Relaxed structures: AgCoF4

In AgCoF4, every Ag atom was replaced by Li or Cu. Each began in the structure of AgCoF4, and the atoms and the lattice relaxed within its symmetry.

AgCoF4 (Cmmm), spin-polarized, relaxed in PBEsol (VASP):
{"group": "Cmmm", "cell": {"a": 7.14, "b": 7.151, "c": 3.124}, "sites": [["Ag", "2a", 0, 0, 0], ["Co", "2c", 0, 0.5, 0.5], ["F", "4h", 0.242, 0, 0.5], ["F", "4i", 0, 0.3242, 0]]}
